Crystal record: NbVNi6 (C2/m)

The starting structure is that of VNi3 (I4/mmm), with half of the V replaced by Nb in one ordered arrangement.

VASP relaxed the cell in PBEsol, with PBE PAW potentials (V_sv, Ni, Nb_sv), a 500 eV cutoff, Gaussian smearing of 0.1 eV. A copy was also relaxed with the machine-learned potential MACE-MPA-0.

Computing times, on virtual CPUs of a shared server
Method | k-points | One run
PBEsol (VASP) | 12×12×6 | not given
MS2 (GPAW) | 12×12×6 | 20 min on 8 CPUs
MACE-MPA-0 | n/a | under 1 s on 1 CPU
One run is the wall time to compute the 8-atom cell from scratch, at fixed geometry with those k-points, plus any analysis of its bands, orbitals and charges, which differs between methods.

The density of states is a broadened average over interpolated bands, and can be 20% or more from the value at the Fermi level itself. The properties listed below are for a state with no moment on Ni. The k-mesh alone can make changes of about 3% in the density of states, so its trend here is hardly resolved.

The crystal is monoclinic (C2/m). Its primitive cell in POSCAR format:
NbVNi6
1.0
-1.7612 -1.7678 -3.6315
-1.7612 1.7678 -3.6315
7.0658 0 0.0002
V Ni Nb
1 6 1
Direct
0 0 0.5
0.7488 0.7488 0.6194
0.2474 0.2474 0.8679
0.5013 0.5013 0.7407
0.7526 0.7526 0.1321
0.2512 0.2512 0.3806
0.4987 0.4987 0.2593
0 0 0

Method | Formation energy (eV/atom) | Volume per atom (Å³) | Bulk modulus (GPa) | Density of states at E_F (states/eV per atom)
PBEsol | −0.291 | 11.34 | n/a | 0.53
MACE-MPA-0 | −0.259 | 11.99 | 214 | n/a

It has no band gap in PBEsol, and the states at the Fermi level are mainly Ni d and V d.

At 0 K, MACE-MPA-0 finds no imaginary vibration in a supercell of 32 atoms.